Relaxed structures: Hf3Nb5C2N6

Biaxial strain was applied to Hf3Nb5C2N6 in the (001) plane. Positive strain is tensile. Indices refer to the conventional cell of the ordered crystal (Amm2). The atoms and the rest of the lattice relaxed, so that the only stress is the imposed one.

Hf3Nb5C2N6 (Amm2), -1% biaxial strain in the (001) plane, relaxed in r2SCAN (VASP):
{"group": "Amm2", "cell": {"a": 4.38, "b": 6.353, "c": 12.77}, "sites": [["C", "2a", 0, 0, 0.2537], ["C", "2a", 0, 0, 0.9963], ["Hf", "2b", 0.5, 0, 0.7476], ["Hf", "4d", 0, 0.2469, 0.3776], ["N", "2a", 0, 0, 0.5022], ["N", "2a", 0, 0, 0.749], ["N", "4e", 0.5, 0.2366, 0.8731], ["N", "4e", 0.5, 0.241, 0.6243], ["Nb", "2b", 0.5, 0, 0.0112], ["Nb", "2b", 0.5, 0, 0.2527], ["Nb", "2b", 0.5, 0, 0.4873], ["Nb", "4d", 0, 0.227, 0.125]]}

Hf3Nb5C2N6 (Amm2), -1% biaxial strain in the (001) plane, relaxed in PBE (VASP):
{"group": "Amm2", "cell": {"a": 4.397, "b": 6.346, "c": 12.819}, "sites": [["C", "2a", 0, 0, 0.2522], ["C", "2a", 0, 0, 0.9981], ["Hf", "2b", 0.5, 0, 0.7489], ["Hf", "4d", 0, 0.2465, 0.3775], ["N", "2a", 0, 0, 0.503], ["N", "2a", 0, 0, 0.7493], ["N", "4e", 0.5, 0.2403, 0.8734], ["N", "4e", 0.5, 0.2405, 0.624], ["Nb", "2b", 0.5, 0, 0.0107], ["Nb", "2b", 0.5, 0, 0.249], ["Nb", "2b", 0.5, 0, 0.4885], ["Nb", "4d", 0, 0.2311, 0.1253]]}

Hf3Nb5C2N6 (Amm2), +1% biaxial strain in the (001) plane, relaxed in r2SCAN (VASP):
{"group": "Amm2", "cell": {"a": 4.469, "b": 6.481, "c": 12.573}, "sites": [["C", "2a", 0, 0, 0.2534], ["C", "2a", 0, 0, 0.9964], ["Hf", "2b", 0.5, 0, 0.7463], ["Hf", "4d", 0, 0.2479, 0.3776], ["N", "2a", 0, 0, 0.5013], ["N", "2a", 0, 0, 0.7482], ["N", "4e", 0.5, 0.2347, 0.8733], ["N", "4e", 0.5, 0.2417, 0.6244], ["Nb", "2b", 0.5, 0, 0.0125], ["Nb", "2b", 0.5, 0, 0.2557], ["Nb", "2b", 0.5, 0, 0.4858], ["Nb", "4d", 0, 0.2263, 0.1249]]}

Hf3Nb5C2N6 (Amm2), +1% biaxial strain in the (001) plane, relaxed in PBE (VASP):
{"group": "Amm2", "cell": {"a": 4.486, "b": 6.474, "c": 12.618}, "sites": [["C", "2a", 0, 0, 0.2521], ["C", "2a", 0, 0, 0.9981], ["Hf", "2b", 0.5, 0, 0.7478], ["Hf", "4d", 0, 0.2472, 0.3774], ["N", "2a", 0, 0, 0.5023], ["N", "2a", 0, 0, 0.7485], ["N", "4e", 0.5, 0.239, 0.8736], ["N", "4e", 0.5, 0.2415, 0.6242], ["Nb", "2b", 0.5, 0, 0.0116], ["Nb", "2b", 0.5, 0, 0.2511], ["Nb", "2b", 0.5, 0, 0.4879], ["Nb", "4d", 0, 0.2303, 0.125]]}

Hf3Nb5C2N6 (Amm2), +2% biaxial strain in the (001) plane, relaxed in r2SCAN (VASP):
{"group": "Amm2", "cell": {"a": 4.513, "b": 6.545, "c": 12.48}, "sites": [["C", "2a", 0, 0, 0.2531], ["C", "2a", 0, 0, 0.9966], ["Hf", "2b", 0.5, 0, 0.7457], ["Hf", "4d", 0, 0.2484, 0.3776], ["N", "2a", 0, 0, 0.501], ["N", "2a", 0, 0, 0.748], ["N", "4e", 0.5, 0.2341, 0.8734], ["N", "4e", 0.5, 0.2416, 0.6244], ["Nb", "2b", 0.5, 0, 0.0134], ["Nb", "2b", 0.5, 0, 0.2564], ["Nb", "2b", 0.5, 0, 0.485], ["Nb", "4d", 0, 0.2263, 0.1249]]}

Hf3Nb5C2N6 (Amm2), +2% biaxial strain in the (001) plane, relaxed in PBE (VASP):
{"group": "Amm2", "cell": {"a": 4.53, "b": 6.538, "c": 12.52}, "sites": [["C", "2a", 0, 0, 0.2518], ["C", "2a", 0, 0, 0.9983], ["Hf", "2b", 0.5, 0, 0.7474], ["Hf", "4d", 0, 0.2475, 0.3773], ["N", "2a", 0, 0, 0.5019], ["N", "2a", 0, 0, 0.7484], ["N", "4e", 0.5, 0.2385, 0.8737], ["N", "4e", 0.5, 0.2416, 0.6243], ["Nb", "2b", 0.5, 0, 0.0125], ["Nb", "2b", 0.5, 0, 0.2517], ["Nb", "2b", 0.5, 0, 0.4875], ["Nb", "4d", 0, 0.2304, 0.1249]]}

Hf3Nb5C2N6 (Amm2), +2% biaxial strain in the (001) plane, other dimensions held, relaxed in r2SCAN (VASP):
{"group": "Amm2", "cell": {"a": 4.513, "b": 6.545, "c": 12.669}, "sites": [["C", "2a", 0, 0, 0.2535], ["C", "2a", 0, 0, 0.9964], ["Hf", "2b", 0.5, 0, 0.7457], ["Hf", "4d", 0, 0.2481, 0.3778], ["N", "2a", 0, 0, 0.5003], ["N", "2a", 0, 0, 0.7482], ["N", "4e", 0.5, 0.234, 0.8731], ["N", "4e", 0.5, 0.242, 0.6245], ["Nb", "2b", 0.5, 0, 0.0135], ["Nb", "2b", 0.5, 0, 0.2571], ["Nb", "2b", 0.5, 0, 0.4845], ["Nb", "4d", 0, 0.2245, 0.1251]]}

Hf3Nb5C2N6 (Amm2), +2% biaxial strain in the (001) plane, other dimensions held, relaxed in PBE (VASP):
{"group": "Amm2", "cell": {"a": 4.53, "b": 6.538, "c": 12.718}, "sites": [["C", "2a", 0, 0, 0.2523], ["C", "2a", 0, 0, 0.9981], ["Hf", "2b", 0.5, 0, 0.7474], ["Hf", "4d", 0, 0.2473, 0.3775], ["N", "2a", 0, 0, 0.5015], ["N", "2a", 0, 0, 0.7485], ["N", "4e", 0.5, 0.2384, 0.8734], ["N", "4e", 0.5, 0.242, 0.6243], ["Nb", "2b", 0.5, 0, 0.0126], ["Nb", "2b", 0.5, 0, 0.2521], ["Nb", "2b", 0.5, 0, 0.4868], ["Nb", "4d", 0, 0.2285, 0.1251]]}
